Relaxed structures: BaCu2Al

In BaCu2Al, every Ba atom was replaced by Ca or Eu. Each began in the structure of BaCu2Al, and the atoms and the lattice relaxed within its symmetry.

BaCu2Al (R-3m), relaxed in PBEsol (our DFT code):
{"group": "R-3m", "cell": {"a": 4.28, "c": 16.815}, "sites": [["Al", "3b", 0, 0, 0.5], ["Ba", "3a", 0, 0, 0], ["Cu", "6c", 0, 0, 0.185]]}

BaCu2Al (R-3m), relaxed in vdW-DF3-opt2 (Quantum ESPRESSO):
{"group": "R-3m", "cell": {"a": 4.292, "c": 16.877}, "sites": [["Al", "3b", 0, 0, 0.5], ["Ba", "3a", 0, 0, 0], ["Cu", "6c", 0, 0, 0.1869]]}

BaCu2Al (R-3m), relaxed in optB88-vdW+U (VASP):
{"group": "R-3m", "cell": {"a": 4.33, "c": 16.976}, "sites": [["Al", "3b", 0, 0, 0.5], ["Ba", "3a", 0, 0, 0], ["Cu", "6c", 0, 0, 0.1875]]}

BaCu2Al (R-3m), relaxed in HSE06 (our DFT code):
{"group": "R-3m", "cell": {"a": 4.369, "c": 17.105}, "sites": [["Al", "3b", 0, 0, 0.5], ["Ba", "3a", 0, 0, 0], ["Cu", "6c", 0, 0, 0.1844]]}

BaCu2Al (R-3m), relaxed in HSE12s (our DFT code):
{"group": "R-3m", "cell": {"a": 4.385, "c": 17.146}, "sites": [["Al", "3b", 0, 0, 0.5], ["Ba", "3a", 0, 0, 0], ["Cu", "6c", 0, 0, 0.1848]]}

CaCu2Al (R-3m), relaxed in vdW-DF3-opt2 (Quantum ESPRESSO):
{"group": "R-3m", "cell": {"a": 4.217, "c": 14.612}, "sites": [["Al", "3b", 0, 0, 0.5], ["Ca", "3a", 0, 0, 0], ["Cu", "6c", 0, 0, 0.1948]]}

CaCu2Al (R-3m), relaxed in optB88-vdW+U (VASP):
{"group": "R-3m", "cell": {"a": 4.25, "c": 14.736}, "sites": [["Al", "3b", 0, 0, 0.5], ["Ca", "3a", 0, 0, 0], ["Cu", "6c", 0, 0, 0.1952]]}

CaCu2Al (R-3m), relaxed in HSE12s (our DFT code):
{"group": "R-3m", "cell": {"a": 4.292, "c": 14.979}, "sites": [["Al", "3b", 0, 0, 0.5], ["Ca", "3a", 0, 0, 0], ["Cu", "6c", 0, 0, 0.1921]]}

EuCu2Al (R-3m), spin-polarized, relaxed in optB88-vdW+U (VASP):
{"group": "R-3m", "cell": {"a": 4.278, "c": 15.615}, "sites": [["Al", "3b", 0, 0, 0.5], ["Cu", "6c", 0, 0, 0.1922], ["Eu", "3a", 0, 0, 0]]}

EuCu2Al (R-3m), spin-polarized, relaxed in r2SCAN (our DFT code):
{"group": "R-3m", "cell": {"a": 4.241, "c": 15.347}, "sites": [["Al", "3b", 0, 0, 0.5], ["Cu", "6c", 0, 0, 0.1911], ["Eu", "3a", 0, 0, 0]]}

EuCu2Al (R-3m), spin-polarized, relaxed in HSE06 (our DFT code):
{"group": "R-3m", "cell": {"a": 4.312, "c": 15.755}, "sites": [["Al", "3b", 0, 0, 0.5], ["Cu", "6c", 0, 0, 0.1891], ["Eu", "3a", 0, 0, 0]]}

EuCu2Al (R-3m), spin-polarized, relaxed in HSE12s (our DFT code):
{"group": "R-3m", "cell": {"a": 4.334, "c": 15.874}, "sites": [["Al", "3b", 0, 0, 0.5], ["Cu", "6c", 0, 0, 0.1889], ["Eu", "3a", 0, 0, 0]]}

CaCu2Al (R-3m), held on the lattice of BaCu2Al, relaxed in PBEsol (our DFT code):
{"group": "R-3m", "cell": {"a": 4.28, "c": 16.815}, "sites": [["Al", "3b", 0, 0, 0.5], ["Ca", "3a", 0, 0, 0], ["Cu", "6c", 0, 0, 0.1831]]}

CaCu2Al (R-3m), held on the lattice of BaCu2Al, relaxed in optB88-vdW+U (VASP):
{"group": "R-3m", "cell": {"a": 4.33, "c": 16.976}, "sites": [["Al", "3b", 0, 0, 0.5], ["Ca", "3a", 0, 0, 0], ["Cu", "6c", 0, 0, 0.1857]]}

CaCu2Al (R-3m), held on the lattice of BaCu2Al, relaxed in r2SCAN (our DFT code):
{"group": "R-3m", "cell": {"a": 4.307, "c": 17.146}, "sites": [["Al", "3b", 0, 0, 0.5], ["Ca", "3a", 0, 0, 0], ["Cu", "6c", 0, 0, 0.1818]]}

CaCu2Al (R-3m), held on the lattice of BaCu2Al, relaxed in HSE06 (our DFT code):
{"group": "R-3m", "cell": {"a": 4.369, "c": 17.104}, "sites": [["Al", "3b", 0, 0, 0.5], ["Ca", "3a", 0, 0, 0], ["Cu", "6c", 0, 0, 0.1823]]}

CaCu2Al (R-3m), held on the lattice of BaCu2Al, relaxed in HSE12s (our DFT code):
{"group": "R-3m", "cell": {"a": 4.385, "c": 17.144}, "sites": [["Al", "3b", 0, 0, 0.5], ["Ca", "3a", 0, 0, 0], ["Cu", "6c", 0, 0, 0.1828]]}
